Crystal record: Ba5V4O15 (P-3m1)

The starting structure is that of Ba5Nb4O15 (P-3m1), with Nb replaced by V.

Method
VASP relaxed the atoms and the lattice in PBE+U, with PBE PAW potentials (O, V_pv, Ba_sv_GW), a 520 eV cutoff, Gaussian smearing of 0.05 eV, U = 3.25 eV on V d and 5×5×2 k-points along the computed cell's own vectors. r2SCAN was run once at that geometry, with no U, from the same starting spins. The spins are collinear and spin–orbit coupling is left out, so no moment has an orbital part. An atom's moment is the part within a sphere round it, so the atoms' moments needn't add up to the cell's.

Computing times, on virtual CPUs of a shared server
Method | k-points | Work | Runs | Total CPU time
PBE+U (VASP) | 5×5×2 | 1 cell of 24 atoms, relaxed | 4 | 2.2 h
r2SCAN (VASP) | 5×5×2 | 1 cell of 24 atoms, fixed geometry | 1 | 83 min
A total includes any relaxation, mostly from another method's geometry, and further runs for band edges, spin states, other properties or references, whose cells and meshes can differ.

A machine-learned potential finds that the relaxed structure, once disturbed, distorts and gains about 57 meV per atom or more. The PBE+U formation energy is against the pure elements, each relaxed by the same method but with no U on V. It includes the fitted corrections of Wang et al. (2021) that the Materials Project uses: −0.687 eV for each O and −1.700 eV for each V. In a test on known compounds, such values lay typically 0.05 eV per atom from measured enthalpies, and over 0.18 in one case of ten. It doesn't show whether the crystal is stable against other compounds.

Structure
The crystal is trigonal, P-3m1 (No. 164), with a = 5.677 Å, c = 11.653 Å. These and the sites are of the conventional cell, and the computed one has 24 atoms.

Element | Site | Position | Spin moment in PBE+U (μB) | Spin moment in r2SCAN (μB)
O | 6i | 0.3156, 0.1578, 0.3837 | 0.00 | 0.00
O | 6i | 0.1743, 0.3486, 0.1905 | 0.00 | 0.00
O | 3e | 0, 1/2, 0 | 0.00 | 0.00
V | 2d | 1/3, 2/3, 0.1065 | 0.00 | 0.00
V | 2c | 0, 0, 0.3175 | 0.00 | 0.00
Ba | 2d | 1/3, 2/3, 0.4143 | 0.00 | 0.00
Ba | 2d | 2/3, 1/3, 0.1954 | 0.00 | 0.00
Ba | 1a | 0, 0, 0 | 0.00 | 0.00

Results
Property | Method and value
Net spin moment of the 24-atom cell | PBE+U gives 0.00 μB, r2SCAN gives 0.00 μB
Formation energy | PBE+U gives −2.858 eV/atom
Volume | PBE+U gives 13.55 Å³ per atom

In PBE+U the state given has no atom with a moment of 0.1 μB or more, and a gap at the computed k-points. Its spins started with sizes of 3 μB on V. The crystal was first relaxed from a start with parallel spins, and two other patterns of signs were then tried at that geometry. Both ended with much the same moments as the first. An order that wasn't tried may lie lower. The relaxation kept the symmetry of the atoms and their starting spins. Any distortions of under 0.02 Å were then averaged out.